Relaxed structures: Sr2FeTaO6

Shear strain was applied to Sr2FeTaO6 between [100] and [001]. The strain is the decrease of the right angle between them, in hundredths of a radian. Indices refer to the conventional cell of the ordered crystal (P4/mmm). Only the atoms relaxed in the strained cells.

Sr2FeTaO6 (P4/mmm), +2.25% shear strain between [100] and [001], spin-polarized, relaxed in PBEsol (VASP):
{"group": "P2/m", "cell": {"a": 3.923, "b": 3.923, "c": 8.013, "beta": 91.29}, "sites": [["Fe", "1g", 0.5, 0, 0.5], ["O", "1a", 0, 0, 0], ["O", "1c", 0, 0, 0.5], ["O", "1e", 0.5, 0.5, 0], ["O", "1h", 0.5, 0.5, 0.5], ["O", "2m", 0.4959, 0, 0.7554], ["Sr", "2n", 0.0034, 0.5, 0.718], ["Ta", "1d", 0.5, 0, 0]]}

Sr2FeTaO6 (P4/mmm), +4.5% shear strain between [100] and [001], spin-polarized, relaxed in PBEsol (VASP):
{"group": "P2/m", "cell": {"a": 3.924, "b": 3.923, "c": 8.015, "beta": 92.58}, "sites": [["Fe", "1g", 0.5, 0, 0.5], ["O", "1a", 0, 0, 0], ["O", "1c", 0, 0, 0.5], ["O", "1e", 0.5, 0.5, 0], ["O", "1h", 0.5, 0.5, 0.5], ["O", "2m", 0.492, 0, 0.7554], ["Sr", "2n", 0.0069, 0.5, 0.718], ["Ta", "1d", 0.5, 0, 0]]}

Sr2FeTaO6 (P4/mmm), +6.75% shear strain between [100] and [001], spin-polarized, relaxed in PBEsol (VASP):
{"group": "P2/m", "cell": {"a": 3.925, "b": 3.923, "c": 8.017, "beta": 93.87}, "sites": [["Fe", "1g", 0.5, 0, 0.5], ["O", "1a", 0, 0, 0], ["O", "1c", 0, 0, 0.5], ["O", "1e", 0.5, 0.5, 0], ["O", "1h", 0.5, 0.5, 0.5], ["O", "2m", 0.4882, 0, 0.7554], ["Sr", "2n", 0.0103, 0.5, 0.7178], ["Ta", "1d", 0.5, 0, 0]]}
